Relaxed structures from a DFT study of Ir on Hf's site in HfO2 (Pca21)

They can include metastable forms and reference structures, such as a clean host or a free molecule. Learned potentials proposed many of the starting structures, and made any amorphous part.

A periodic cell (Hf31IrO64, charge +2, net moment 3 μB), relaxed in HSE06:
96
Lattice="10.4923 0 0 5.2462 -10.0601 0 5.2462 0 -10.1175" pbc="T T T"
Hf 15.899 -8.866 -10.092
Hf 13.323 -6.135 -10.081
Hf 8.106 -1.258 -10.065
Hf 18.449 -6.213 -10.048
Ir 10.906 -8.819 -9.924
O 19.976 -9.822 -9.046
O 6.746 -0.08 -8.883
O 14.599 -9.894 -8.835
O 11.888 -5.218 -8.819
O 17.135 -5.199 -8.833
O 9.26 -4.812 -8.835
O 14.515 -4.813 -8.839
O 11.988 -0.126 -8.829
O 11.228 -2.831 -8.364
O 11.18 -7.864 -8.301
O 16.452 -7.834 -8.315
O 8.593 -7.172 -8.287
O 13.82 -7.183 -8.299
O 5.991 -2.809 -8.348
O 8.601 -2.155 -8.279
O 13.837 -2.112 -8.295
Hf 7.686 -3.839 -7.56
Hf 12.942 -3.815 -7.561
Hf 5.084 -1.179 -7.59
Hf 10.384 -1.176 -7.557
Hf 13.058 -8.868 -7.509
Hf 18.173 -8.814 -7.546
Hf 15.559 -6.176 -7.548
Hf 10.287 -6.105 -7.524
O 9.096 -9.852 -6.401
O 6.483 -0.17 -6.364
O 14.361 -9.871 -6.317
O 6.448 -5.199 -6.308
O 11.695 -5.176 -6.291
O 9.07 -4.828 -6.307
O 14.312 -4.827 -6.303
O 11.713 -0.162 -6.288
O 7.144 -7.874 -5.767
O 12.394 -7.869 -5.793
O 9.767 -7.195 -5.783
O 15.011 -7.206 -5.776
O 7.135 -2.848 -5.789
O 12.384 -2.821 -5.795
O 9.782 -2.169 -5.795
O 4.532 -2.142 -5.799
Hf 10.654 -8.886 -5.071
Hf 8.03 -1.175 -5.066
Hf 13.274 -1.152 -5.062
Hf 15.894 -8.883 -5.022
Hf 8.03 -6.201 -5.034
Hf 13.27 -6.192 -5.029
Hf 5.393 -3.826 -5.047
Hf 10.652 -3.821 -5
O 9.24 -9.852 -3.818
O 14.494 -9.871 -3.83
O 6.623 -5.225 -3.787
O 11.903 -5.217 -3.768
O 9.266 -4.87 -3.789
O 14.516 -4.84 -3.783
O 6.613 -0.215 -3.812
O 11.883 -0.213 -3.737
O 11.163 -7.884 -3.283
O 3.319 -2.196 -3.293
O 8.578 -2.231 -3.326
O 5.956 -7.883 -3.238
O 8.538 -7.201 -3.222
O 13.835 -7.215 -3.227
O 5.939 -2.871 -3.242
O 11.191 -2.876 -3.215
Hf 5.085 -6.193 -2.586
Hf 7.681 -8.895 -2.539
Hf 12.894 -8.905 -2.545
Hf 10.316 -6.211 -2.522
Hf 7.692 -3.866 -2.542
Hf 12.937 -3.863 -2.511
Hf 5.034 -1.182 -2.546
Hf 10.223 -1.173 -2.512
O 8.803 -0.047 -1.427
O 8.95 -9.946 -1.263
O 9.08 -4.831 -1.261
O 6.192 -10.045 -1.219
O 6.456 -5.311 -1.239
O 11.687 -5.216 -1.24
O 3.838 -5.015 -1.234
O 6.301 -0.174 -1.242
O 7.139 -2.899 -0.752
O 4.508 -2.256 -0.754
O 12.418 -7.88 -0.73
O 9.746 -7.217 -0.732
O 1.899 -2.831 -0.744
O 9.758 -2.198 -0.723
O 7.197 -7.936 -0.581
O 4.63 -7.519 -0.622
Hf 5.422 -3.9 0
Hf 10.649 -3.84 -0.011
Hf 7.978 -1.21 -0.025

A periodic cell (Hf31IrO64, charge +1, net moment 2 μB), relaxed in HSE06:
96
Lattice="10.4923 0 0 5.2462 -10.0601 0 5.2462 0 -10.1175" pbc="T T T"
Hf 15.891 -8.872 -10.101
Hf 18.471 -6.219 -10.053
Hf 13.31 -6.149 -10.082
Hf 10.664 -3.883 -10.114
Hf 8.063 -1.214 -10.096
Ir 10.9 -8.8 -9.926
O 19.879 -9.814 -8.989
O 14.557 -9.877 -8.85
O 6.695 -0.085 -8.888
O 11.893 -5.216 -8.825
O 17.141 -5.2 -8.839
O 9.267 -4.816 -8.839
O 14.52 -4.819 -8.839
O 11.943 -0.151 -8.844
O 16.454 -7.854 -8.315
O 8.568 -7.156 -8.275
O 13.824 -7.179 -8.29
O 5.975 -2.81 -8.338
O 11.211 -2.84 -8.345
O 8.576 -2.144 -8.303
O 13.823 -2.126 -8.289
O 11.158 -7.891 -8.197
Hf 18.205 -8.851 -7.589
Hf 15.568 -6.188 -7.556
Hf 7.691 -3.835 -7.568
Hf 12.939 -3.826 -7.561
Hf 10.354 -1.166 -7.58
Hf 5.067 -1.145 -7.614
Hf 13.008 -8.856 -7.53
Hf 10.295 -6.139 -7.533
O 9.09 -9.859 -6.368
O 6.481 -0.185 -6.355
O 14.353 -9.864 -6.331
O 6.448 -5.2 -6.312
O 11.696 -5.191 -6.293
O 9.066 -4.832 -6.308
O 14.315 -4.831 -6.307
O 11.716 -0.177 -6.313
O 7.161 -7.886 -5.783
O 12.413 -7.885 -5.76
O 9.777 -7.184 -5.751
O 15.023 -7.2 -5.771
O 7.145 -2.854 -5.783
O 12.391 -2.839 -5.782
O 9.782 -2.171 -5.808
O 4.534 -2.148 -5.801
Hf 10.653 -8.889 -5.073
Hf 5.398 -3.829 -5.054
Hf 8.038 -1.172 -5.071
Hf 13.278 -1.161 -5.065
Hf 15.908 -8.889 -5.048
Hf 8.027 -6.208 -5.038
Hf 13.279 -6.192 -5.03
Hf 10.648 -3.828 -5.013
O 9.25 -9.86 -3.811
O 14.508 -9.869 -3.837
O 6.629 -5.223 -3.784
O 11.902 -5.22 -3.772
O 9.268 -4.865 -3.787
O 14.522 -4.842 -3.782
O 6.625 -0.211 -3.81
O 11.888 -0.209 -3.763
O 5.954 -7.885 -3.253
O 11.163 -7.892 -3.268
O 3.316 -2.191 -3.279
O 8.58 -2.223 -3.322
O 8.536 -7.198 -3.214
O 13.833 -7.207 -3.216
O 5.939 -2.869 -3.244
O 11.19 -2.873 -3.221
Hf 5.092 -6.2 -2.572
Hf 7.671 -8.9 -2.534
Hf 12.908 -8.905 -2.543
Hf 10.311 -6.211 -2.522
Hf 7.694 -3.857 -2.536
Hf 12.936 -3.866 -2.512
Hf 5.044 -1.18 -2.542
Hf 10.248 -1.159 -2.505
O 8.841 -0.025 -1.423
O 8.99 -9.923 -1.271
O 9.075 -4.834 -1.258
O 6.328 -0.172 -1.251
O 6.453 -5.291 -1.24
O 11.688 -5.22 -1.244
O 3.837 -4.994 -1.239
O 1.034 -0.04 -1.231
O 12.42 -7.887 -0.724
O 9.759 -7.206 -0.722
O 7.14 -2.882 -0.745
O 1.905 -2.842 -0.741
O 4.501 -2.232 -0.746
O 9.764 -2.201 -0.722
O 7.202 -7.931 -0.604
O 4.634 -7.476 -0.612
Hf 10.651 -3.842 -0.005
Hf 8.005 -1.183 -0.017

A periodic cell (Hf31IrO64, net moment 1 μB), relaxed in HSE06:
96
Lattice="10.4923 0 0 5.2462 -10.0601 0 5.2462 0 -10.1175" pbc="T T T"
Hf 15.885 -8.876 -10.109
Hf 18.541 -6.251 -10.085
Hf 13.288 -6.166 -10.102
Hf 10.658 -3.859 -10.114
Hf 8.031 -1.185 -10.108
Ir 10.86 -8.822 -9.94
O 14.529 -9.871 -8.854
O 19.835 -9.827 -8.936
O 6.652 -0.136 -8.854
O 11.894 -5.214 -8.834
O 17.151 -5.221 -8.848
O 9.274 -4.816 -8.836
O 14.52 -4.824 -8.839
O 11.916 -0.17 -8.848
O 16.444 -7.877 -8.309
O 8.569 -7.168 -8.269
O 13.817 -7.192 -8.307
O 5.959 -2.838 -8.323
O 11.204 -2.847 -8.323
O 8.56 -2.148 -8.307
O 13.817 -2.136 -8.284
O 11.173 -7.881 -8.242
Hf 18.204 -8.873 -7.598
Hf 15.57 -6.194 -7.575
Hf 7.686 -3.849 -7.58
Hf 12.941 -3.837 -7.565
Hf 5.065 -1.156 -7.605
Hf 10.334 -1.169 -7.588
Hf 12.985 -8.872 -7.547
Hf 10.298 -6.145 -7.548
O 9.086 -9.866 -6.351
O 14.34 -9.871 -6.335
O 6.446 -5.212 -6.314
O 11.697 -5.197 -6.303
O 9.065 -4.836 -6.309
O 14.318 -4.839 -6.307
O 6.468 -0.187 -6.336
O 11.713 -0.19 -6.319
O 7.168 -7.893 -5.786
O 12.411 -7.885 -5.771
O 9.784 -7.189 -5.76
O 15.023 -7.21 -5.788
O 7.15 -2.862 -5.78
O 12.4 -2.849 -5.772
O 4.535 -2.161 -5.78
O 9.783 -2.172 -5.803
Hf 10.655 -8.888 -5.061
Hf 15.912 -8.893 -5.06
Hf 8.036 -1.177 -5.064
Hf 13.283 -1.166 -5.055
Hf 8.027 -6.21 -5.039
Hf 13.29 -6.199 -5.029
Hf 5.402 -3.849 -5.039
Hf 10.653 -3.835 -5.021
O 9.259 -9.864 -3.804
O 14.517 -9.87 -3.833
O 6.648 -5.22 -3.781
O 11.904 -5.219 -3.783
O 9.277 -4.858 -3.788
O 14.531 -4.858 -3.769
O 6.637 -0.204 -3.801
O 11.891 -0.206 -3.765
O 5.951 -7.884 -3.283
O 11.171 -7.889 -3.264
O 3.317 -2.186 -3.262
O 8.581 -2.207 -3.304
O 8.549 -7.2 -3.226
O 13.821 -7.21 -3.227
O 5.941 -2.858 -3.243
O 11.188 -2.867 -3.225
Hf 7.657 -8.883 -2.515
Hf 12.919 -8.905 -2.529
Hf 5.089 -6.243 -2.494
Hf 10.316 -6.208 -2.523
Hf 7.692 -3.855 -2.53
Hf 12.941 -3.87 -2.514
Hf 5.048 -1.172 -2.533
Hf 10.268 -1.153 -2.496
O 14.133 -10.049 -1.394
O 9.008 -9.898 -1.268
O 6.458 -5.218 -1.25
O 11.7 -5.225 -1.258
O 9.077 -4.837 -1.26
O 6.351 -0.171 -1.255
O 3.834 -4.916 -1.239
O 1.092 -0.081 -1.22
O 7.164 -7.864 -0.69
O 12.399 -7.896 -0.718
O 4.596 -7.321 -0.663
O 9.766 -7.2 -0.723
O 7.143 -2.855 -0.737
O 1.905 -2.844 -0.735
O 4.506 -2.197 -0.729
O 9.773 -2.203 -0.713
Hf 10.662 -3.862 -0.001
Hf 8.021 -1.168 -0.009

A periodic cell (Hf31IrO64, charge -1), relaxed in HSE06:
96
Lattice="10.4923 0 0 5.2462 -10.0601 0 5.2462 0 -10.1175" pbc="T T T"
Hf 18.588 -6.262 -10.101
Hf 13.29 -6.173 -10.114
Ir 10.947 -8.819 -9.867
O 14.528 -9.871 -8.876
O 19.849 -9.846 -8.924
O 17.157 -5.232 -8.856
O 11.921 -0.176 -8.863
O 11.895 -5.225 -8.837
O 9.278 -4.813 -8.841
O 14.524 -4.827 -8.844
O 6.676 -0.202 -8.824
O 16.443 -7.893 -8.3
O 8.561 -7.159 -8.262
O 13.812 -7.19 -8.31
O 5.954 -2.86 -8.316
O 11.211 -2.852 -8.324
O 8.569 -2.16 -8.32
O 13.823 -2.148 -8.278
O 11.133 -7.899 -8.066
Hf 12.953 -8.865 -7.565
Hf 18.225 -8.882 -7.616
Hf 15.577 -6.198 -7.588
Hf 7.689 -3.853 -7.592
Hf 12.947 -3.849 -7.569
Hf 5.077 -1.158 -7.609
Hf 10.324 -1.167 -7.608
Hf 10.299 -6.15 -7.541
O 14.343 -9.87 -6.354
O 9.094 -9.866 -6.35
O 6.451 -5.22 -6.319
O 11.704 -5.199 -6.303
O 9.063 -4.831 -6.305
O 14.328 -4.839 -6.312
O 6.471 -0.196 -6.321
O 11.723 -0.196 -6.345
O 7.185 -7.901 -5.792
O 15.039 -7.204 -5.791
O 7.157 -2.862 -5.786
O 12.409 -2.855 -5.772
O 4.542 -2.165 -5.773
O 9.793 -2.17 -5.815
O 12.446 -7.908 -5.721
O 9.794 -7.168 -5.715
Hf 10.667 -8.881 -5.067
Hf 15.92 -8.899 -5.084
Hf 8.044 -1.173 -5.073
Hf 13.291 -1.167 -5.065
Hf 8.03 -6.214 -5.032
Hf 13.304 -6.202 -5.027
Hf 5.413 -3.856 -5.04
Hf 10.657 -3.834 -5.023
O 9.266 -9.864 -3.814
O 14.527 -9.865 -3.846
O 6.665 -5.208 -3.786
O 11.91 -5.22 -3.789
O 9.287 -4.857 -3.787
O 14.539 -4.86 -3.772
O 6.646 -0.208 -3.799
O 11.892 -0.202 -3.806
O 5.956 -7.882 -3.301
O 3.318 -2.176 -3.259
O 8.589 -2.213 -3.323
O 11.17 -7.9 -3.247
O 8.549 -7.195 -3.21
O 13.82 -7.203 -3.221
O 5.946 -2.857 -3.244
O 11.194 -2.866 -3.232
Hf 7.649 -8.895 -2.519
Hf 12.929 -8.907 -2.532
Hf 5.088 -6.266 -2.463
Hf 10.324 -6.21 -2.527
Hf 7.703 -3.851 -2.534
Hf 12.948 -3.87 -2.52
Hf 5.058 -1.165 -2.539
Hf 10.29 -1.141 -2.496
O 8.875 -0.021 -1.422
O 9.033 -9.885 -1.282
O 6.474 -5.207 -1.256
O 11.718 -5.229 -1.27
O 9.088 -4.836 -1.265
O 6.356 -0.168 -1.26
O 1.139 -0.131 -1.266
O 3.845 -4.875 -1.248
O 7.218 -7.869 -0.706
O 12.421 -7.909 -0.71
O 4.614 -7.25 -0.665
O 9.802 -7.178 -0.708
O 1.919 -2.858 -0.73
O 7.154 -2.851 -0.736
O 4.519 -2.184 -0.731
O 9.787 -2.212 -0.714
Hf 10.646 -8.873 0.001
Hf 5.415 -3.856 -0.005
Hf 10.678 -3.874 -0.006
Hf 2.777 -1.165 -0.018
Hf 8.044 -1.169 -0.007

A periodic cell (Hf31IrO64, charge -2, net moment 1 μB), relaxed in HSE06:
96
Lattice="10.4923 0 0 5.2462 -10.0601 0 5.2462 0 -10.1175" pbc="T T T"
Hf 18.558 -6.226 -10.112
Ir 10.846 -8.646 -9.811
O 14.513 -9.876 -8.897
O 19.76 -9.789 -8.915
O 9.252 -4.804 -8.856
O 6.636 -0.162 -8.876
O 11.888 -0.191 -8.893
O 11.865 -5.256 -8.825
O 17.124 -5.232 -8.848
O 14.499 -4.833 -8.847
O 16.419 -7.9 -8.301
O 13.763 -7.196 -8.295
O 5.939 -2.853 -8.305
O 11.199 -2.87 -8.321
O 8.556 -2.153 -8.299
O 13.818 -2.139 -8.299
O 8.539 -7.138 -8.24
Hf 5.075 -1.114 -7.654
Hf 12.933 -8.898 -7.564
Hf 18.205 -8.888 -7.639
O 11.096 -8.01 -7.6
Hf 15.558 -6.199 -7.59
Hf 7.683 -3.851 -7.599
Hf 12.944 -3.854 -7.586
Hf 10.315 -1.171 -7.628
Hf 10.286 -6.19 -7.517
O 9.105 -9.855 -6.366
O 14.363 -9.879 -6.37
O 11.733 -0.197 -6.389
O 6.443 -5.221 -6.321
O 11.719 -5.223 -6.295
O 9.074 -4.835 -6.319
O 14.327 -4.832 -6.32
O 6.509 -0.267 -6.33
O 7.194 -7.901 -5.793
O 15.056 -7.183 -5.788
O 7.183 -2.894 -5.762
O 12.416 -2.862 -5.783
O 4.554 -2.16 -5.802
O 9.808 -2.174 -5.809
O 12.554 -7.987 -5.565
O 9.797 -7.102 -5.602
Hf 10.701 -8.854 -5.134
Hf 15.925 -8.901 -5.109
Hf 5.414 -3.845 -5.051
Hf 8.056 -1.183 -5.075
Hf 13.308 -1.163 -5.093
Hf 8.016 -6.211 -5.02
Hf 13.313 -6.201 -5.013
Hf 10.666 -3.848 -5.028
O 14.529 -9.862 -3.86
O 11.886 -0.178 -3.889
O 9.277 -9.858 -3.848
O 6.659 -5.203 -3.773
O 11.912 -5.217 -3.781
O 14.545 -4.857 -3.781
O 9.28 -4.838 -3.782
O 6.645 -0.209 -3.816
O 5.942 -7.896 -3.305
O 3.326 -2.174 -3.281
O 8.59 -2.203 -3.304
O 11.158 -7.915 -3.223
O 8.531 -7.183 -3.188
O 13.822 -7.179 -3.187
O 11.196 -2.866 -3.235
O 5.947 -2.849 -3.25
Hf 12.938 -8.905 -2.559
Hf 5.071 -1.141 -2.567
Hf 7.652 -8.932 -2.543
Hf 5.091 -6.257 -2.471
Hf 10.304 -6.225 -2.529
Hf 12.945 -3.852 -2.512
Hf 7.703 -3.842 -2.526
Hf 10.324 -1.133 -2.503
O 14.191 -10.034 -1.423
O 1.403 -0.404 -1.421
O 9.121 -9.828 -1.295
O 11.702 -5.245 -1.269
O 3.839 -4.845 -1.267
O 9.068 -4.844 -1.258
O 6.415 -0.185 -1.286
O 6.459 -5.192 -1.249
O 7.159 -7.868 -0.785
O 12.425 -7.914 -0.705
O 4.566 -7.159 -0.658
O 9.788 -7.171 -0.682
O 1.952 -2.934 -0.667
O 7.158 -2.846 -0.724
O 4.527 -2.168 -0.747
O 9.803 -2.196 -0.716
Hf 2.778 -1.148 -0.054
Hf 10.655 -8.885 -0.028
Hf 8 -6.217 -0.004
Hf 5.397 -3.854 -0.006
Hf 10.668 -3.875 -0.001
Hf 8.054 -1.144 -0.034

A periodic cell (Hf31IrO64, charge -3), relaxed in HSE06:
96
Lattice="10.4923 0 0 5.2462 -10.0601 0 5.2462 0 -10.1175" pbc="T T T"
Hf 13.271 -6.194 -10.107
Hf 18.543 -6.2 -10.099
Hf 10.641 -3.869 -10.115
Hf 15.912 -3.842 -10.089
Hf 8.032 -1.158 -10.077
Hf 13.296 -1.174 -10.076
O 14.525 -9.888 -8.879
O 11.835 -0.231 -8.889
O 19.656 -9.95 -8.827
O 11.875 -5.249 -8.838
O 17.124 -5.239 -8.828
O 14.508 -4.861 -8.846
O 9.251 -4.825 -8.839
O 6.722 -0.303 -8.742
O 16.432 -7.913 -8.341
O 8.551 -7.179 -8.295
O 13.801 -7.221 -8.334
O 5.93 -2.88 -8.283
O 11.193 -2.886 -8.293
O 8.597 -2.217 -8.271
O 13.831 -2.243 -8.312
O 11.18 -7.911 -7.857
Hf 18.23 -8.93 -7.682
Hf 12.874 -8.901 -7.592
Hf 15.557 -6.227 -7.602
Hf 7.68 -3.878 -7.558
Hf 12.928 -3.879 -7.571
Hf 10.307 -1.188 -7.608
Hf 5.088 -1.097 -7.648
Hf 10.273 -6.234 -7.523
O 14.341 -9.893 -6.365
O 11.741 -0.223 -6.373
O 9.105 -9.846 -6.324
O 6.406 -5.226 -6.296
O 11.689 -5.23 -6.283
O 9.023 -4.859 -6.272
O 14.313 -4.842 -6.318
O 6.459 -0.21 -6.274
O 7.194 -7.902 -5.93
O 15.006 -7.218 -5.847
O 12.412 -2.869 -5.762
O 7.164 -2.849 -5.768
O 4.536 -2.156 -5.776
O 9.797 -2.173 -5.767
O 12.489 -7.953 -5.594
O 9.766 -7.149 -5.647
Hf 10.672 -8.863 -5.072
Hf 15.949 -8.882 -5.149
Hf 8.041 -1.151 -5.069
Hf 13.307 -1.165 -5.075
Hf 7.948 -6.282 -4.972
Hf 13.303 -6.2 -5.034
Hf 10.649 -3.857 -5.021
Hf 5.415 -3.833 -5.034
O 14.528 -9.817 -3.85
O 9.276 -9.873 -3.814
O 11.924 -5.209 -3.765
O 6.715 -5.084 -3.783
O 14.559 -4.861 -3.783
O 9.304 -4.832 -3.753
O 6.655 -0.186 -3.783
O 11.873 -0.135 -3.849
O 6.158 -7.61 -3.659
O 3.318 -2.164 -3.252
O 8.586 -2.147 -3.272
O 11.183 -7.895 -3.203
O 8.603 -7.197 -3.189
O 13.844 -7.182 -3.229
O 5.946 -2.81 -3.23
O 11.203 -2.835 -3.232
Hf 12.946 -8.873 -2.551
Hf 7.631 -8.876 -2.516
Hf 5.103 -6.291 -2.486
Hf 10.324 -6.195 -2.509
Hf 7.717 -3.81 -2.506
Hf 12.949 -3.838 -2.498
Hf 5.064 -1.136 -2.522
Hf 10.318 -1.097 -2.516
O 14.209 -9.947 -1.315
O 9.096 -9.822 -1.278
O 6.465 -5.207 -1.265
O 3.846 -4.801 -1.26
O 1.372 -0.417 -1.297
O 6.441 -0.181 -1.277
O 11.706 -5.222 -1.246
O 9.081 -4.828 -1.246
Ir 5.429 -8.827 -0.993
O 7.173 -7.848 -0.762
O 12.421 -7.893 -0.718
O 9.792 -7.17 -0.692
O 4.516 -7.087 -0.693
O 7.15 -2.869 -0.695
O 4.545 -2.155 -0.71
O 9.789 -2.183 -0.732
O 1.951 -2.924 -0.648
Hf 10.647 -8.891 -0.026

A periodic cell (Hf31IrO64, charge +1), relaxed in HSE06:
96
Lattice="10.4923 0 0 5.2462 -10.0601 0 5.2462 0 -10.1175" pbc="T T T"
Ir 10.698 -8.927 -10.068
Hf 15.905 -8.892 -10.11
Hf 13.262 -6.202 -10.102
Hf 18.522 -6.234 -10.079
Hf 10.666 -3.861 -10.102
Hf 15.897 -3.861 -10.113
Hf 8.058 -1.198 -10.102
Hf 13.297 -1.161 -10.109
O 19.798 -9.812 -8.889
O 6.582 -0.162 -8.904
O 14.513 -9.874 -8.845
O 11.886 -5.218 -8.837
O 17.133 -5.214 -8.848
O 9.268 -4.826 -8.837
O 14.502 -4.84 -8.849
O 11.907 -0.179 -8.839
O 11.17 -7.905 -8.477
O 16.427 -7.879 -8.32
O 8.554 -7.173 -8.264
O 13.792 -7.203 -8.308
O 5.94 -2.855 -8.307
O 11.183 -2.854 -8.298
O 8.548 -2.145 -8.294
O 13.805 -2.132 -8.302
Hf 12.958 -8.899 -7.586
Hf 18.171 -8.863 -7.565
Hf 10.301 -6.178 -7.582
Hf 15.553 -6.196 -7.578
Hf 7.682 -3.857 -7.575
Hf 12.931 -3.845 -7.575
Hf 5.058 -1.177 -7.579
Hf 10.327 -1.17 -7.562
O 9.067 -9.879 -6.338
O 14.308 -9.868 -6.316
O 6.445 -5.215 -6.316
O 11.693 -5.206 -6.321
O 9.079 -4.845 -6.322
O 14.313 -4.84 -6.314
O 6.456 -0.184 -6.348
O 11.69 -0.18 -6.295
O 12.369 -7.86 -5.854
O 7.147 -7.884 -5.772
O 9.775 -7.209 -5.798
O 15.011 -7.211 -5.788
O 7.156 -2.863 -5.767
O 12.401 -2.85 -5.778
O 4.534 -2.169 -5.774
O 9.778 -2.165 -5.765
Hf 10.655 -8.887 -5.059
Hf 8.03 -6.2 -5.051
Hf 13.278 -6.201 -5.055
Hf 15.896 -8.878 -5.038
Hf 5.405 -3.86 -5.035
Hf 10.661 -3.853 -5.044
Hf 8.029 -1.177 -5.045
Hf 13.281 -1.174 -5.04
O 9.275 -9.867 -3.796
O 14.517 -9.879 -3.774
O 6.652 -5.222 -3.779
O 11.903 -5.218 -3.789
O 14.529 -4.857 -3.772
O 9.275 -4.84 -3.787
O 6.652 -0.174 -3.8
O 11.905 -0.203 -3.74
O 5.96 -7.884 -3.268
O 11.214 -7.878 -3.266
O 13.832 -7.212 -3.257
O 8.573 -7.201 -3.25
O 5.959 -2.855 -3.241
O 11.203 -2.863 -3.24
O 3.337 -2.183 -3.246
O 8.574 -2.157 -3.223
Hf 7.689 -8.867 -2.521
Hf 12.947 -8.868 -2.519
Hf 5.09 -6.23 -2.503
Hf 10.317 -6.201 -2.519
Hf 7.695 -3.858 -2.51
Hf 12.95 -3.874 -2.518
Hf 5.073 -1.172 -2.531
Hf 10.316 -1.181 -2.519
O 9.069 -9.893 -1.264
O 6.457 -5.22 -1.251
O 11.694 -5.219 -1.255
O 9.076 -4.85 -1.253
O 6.493 -0.197 -1.266
O 14.433 -9.79 -1.214
O 3.833 -4.91 -1.24
O 1.163 -0.111 -1.199
O 7.066 -7.907 -0.713
O 12.376 -7.883 -0.728
O 4.541 -7.294 -0.658
O 9.726 -7.235 -0.734
O 7.165 -2.859 -0.698
O 1.904 -2.844 -0.732
O 4.533 -2.185 -0.721
O 9.776 -2.162 -0.719

A periodic cell (Hf31IrO64, charge +3, net moment 2 μB), relaxed in DD-RSH-CAM:
96
Lattice="10.4923 0 0 5.2462 -10.0601 0 5.2462 0 -10.1175" pbc="T T T"
Ir 10.751 -8.977 -10.061
Hf 15.936 -8.89 -10.091
Hf 13.298 -6.191 -10.079
Hf 10.677 -3.887 -10.098
Hf 15.879 -3.828 -10.105
Hf 8.118 -1.236 -10.088
Hf 13.288 -1.195 -10.09
Hf 18.411 -6.151 -10.023
O 19.883 -9.832 -8.905
O 14.499 -4.855 -8.856
O 9.26 -4.836 -8.85
O 6.632 -0.153 -8.933
O 14.575 -9.893 -8.838
O 11.878 -5.242 -8.83
O 17.114 -5.169 -8.828
O 11.969 -0.142 -8.823
O 11.147 -7.972 -8.48
O 16.459 -7.833 -8.351
O 8.57 -7.169 -8.293
O 13.802 -7.221 -8.318
O 5.962 -2.83 -8.323
O 11.205 -2.848 -8.335
O 8.582 -2.147 -8.294
O 13.828 -2.147 -8.322
Hf 13 -8.909 -7.564
Hf 10.288 -6.168 -7.556
Hf 7.688 -3.824 -7.551
Hf 12.927 -3.844 -7.568
Hf 5.073 -1.192 -7.555
Hf 18.18 -8.828 -7.53
Hf 15.545 -6.193 -7.548
Hf 10.362 -1.18 -7.533
O 6.468 -0.172 -6.363
O 9.065 -9.885 -6.348
O 14.32 -9.871 -6.3
O 6.444 -5.192 -6.316
O 11.686 -5.191 -6.31
O 9.083 -4.855 -6.332
O 14.3 -4.851 -6.321
O 11.686 -0.15 -6.272
O 12.359 -7.846 -5.881
O 7.124 -7.86 -5.774
O 9.753 -7.223 -5.818
O 15.003 -7.212 -5.779
O 7.148 -2.839 -5.782
O 12.385 -2.825 -5.809
O 4.522 -2.165 -5.791
O 9.773 -2.175 -5.77
Hf 10.658 -8.888 -5.073
Hf 8.039 -6.195 -5.051
Hf 13.259 -6.199 -5.057
Hf 5.407 -3.828 -5.055
Hf 15.893 -8.867 -5.003
Hf 10.668 -3.845 -5.035
Hf 8.036 -1.175 -5.041
Hf 13.276 -1.173 -5.039
O 9.283 -9.865 -3.8
O 6.648 -5.208 -3.792
O 11.917 -5.208 -3.772
O 9.278 -4.847 -3.791
O 14.529 -4.83 -3.806
O 6.648 -0.17 -3.813
O 14.515 -9.886 -3.748
O 11.917 -0.192 -3.717
O 11.243 -7.861 -3.291
O 8.59 -7.204 -3.258
O 13.88 -7.217 -3.256
O 5.978 -2.856 -3.252
O 11.23 -2.856 -3.253
O 3.355 -2.189 -3.265
O 5.993 -7.869 -3.237
O 8.594 -2.173 -3.237
Hf 5.117 -6.149 -2.637
Hf 7.743 -8.878 -2.539
Hf 12.93 -8.856 -2.547
Hf 10.321 -6.196 -2.518
Hf 7.709 -3.852 -2.512
Hf 12.959 -3.863 -2.507
Hf 5.083 -1.181 -2.535
Hf 10.318 -1.209 -2.534
O 9.078 -9.923 -1.263
O 3.835 -5.028 -1.254
O 9.071 -4.859 -1.253
O 6.516 -0.183 -1.261
O 14.481 -9.784 -1.181
O 6.442 -5.294 -1.245
O 11.669 -5.193 -1.232
O 1.164 -0.102 -1.196
O 9.727 -7.261 -0.753
O 4.537 -2.239 -0.755
O 12.461 -7.851 -0.749
O 7.169 -2.884 -0.708
O 1.906 -2.836 -0.741
O 9.765 -2.157 -0.746
O 7.063 -7.979 -0.65
O 4.573 -7.502 -0.609
